Crystal record: RbLi3O2 (P-3m1)

RbLi3O2 was modelled from CsAg3O2 (P-3m1; itself made from CsCu3O2 by substitution) by replacing Cs by Rb, then replacing Ag by Li.

How was it computed?
We optimised the atoms and lattice with plane-wave PBE in VASP, keeping the symmetry. We then ran the hybrid PBE0 (VASP), r2SCAN+D3(BJ) (VASP) and LDA (GPAW) on the result.

Computing times, on virtual CPUs of a shared server
Method | k-points | One run
PBE (VASP) | 5×5×5 | not given
LDA (GPAW) | 5×5×5 | 47 s on 2 CPUs
r2SCAN+D3(BJ) (VASP) | 5×5×5 | not given
PBE0 (VASP) | 3×3×3 | not given
One run is the wall time to compute the 6-atom cell from scratch, at fixed geometry with those k-points, plus any analysis of its bands, orbitals and charges, which differs between methods.

A machine-learned potential finds that this structure, once disturbed, distorts and gains at least 154 meV per atom. In PBE, the valence edge lies off the points of symmetry and was only roughly located, which at times puts the hole mass 10% or more off.

What does the calculation predict?
Property | Method and value
Band gap (eV) | PBE gives 1.89, PBE0 gives 3.88, r2SCAN+D3(BJ) gives 2.30, LDA gives 1.77
Formation energy (eV/atom) | PBE gives −1.388
Volume per atom (Å³) | PBE gives 20.96
Harmonic-mean electron mass (m_e) | PBE gives 0.518, r2SCAN+D3(BJ) gives 0.530, LDA gives 0.508
Harmonic-mean hole mass (m_e) | PBE gives 6.51, r2SCAN+D3(BJ) gives 6.47, LDA gives 5.85
Highest TO phonon at Γ (cm⁻¹) | PBE gives 873

In PBE the gap is indirect; the valence edge is mainly O p; the conduction edge is mainly Rb s and Li s. The machine-learned potential MACE-MPA-0+D3(BJ) has no result, as it relaxes the parent to another structure.

What is known of its stability?
At 0 K, PBE finds it unstable against strain.

Where are the atoms?
{"space_group": "P-3m1 (No. 164)", "abc_angstrom": [5.29, 5.29, 5.19], "angles": [90, 90, 120], "sites": [["O", "2d", 0.3333, 0.6667, 0.1657], ["Li", "3e", 0, 0.5, 0], ["Rb", "1b", 0, 0, 0.5]]}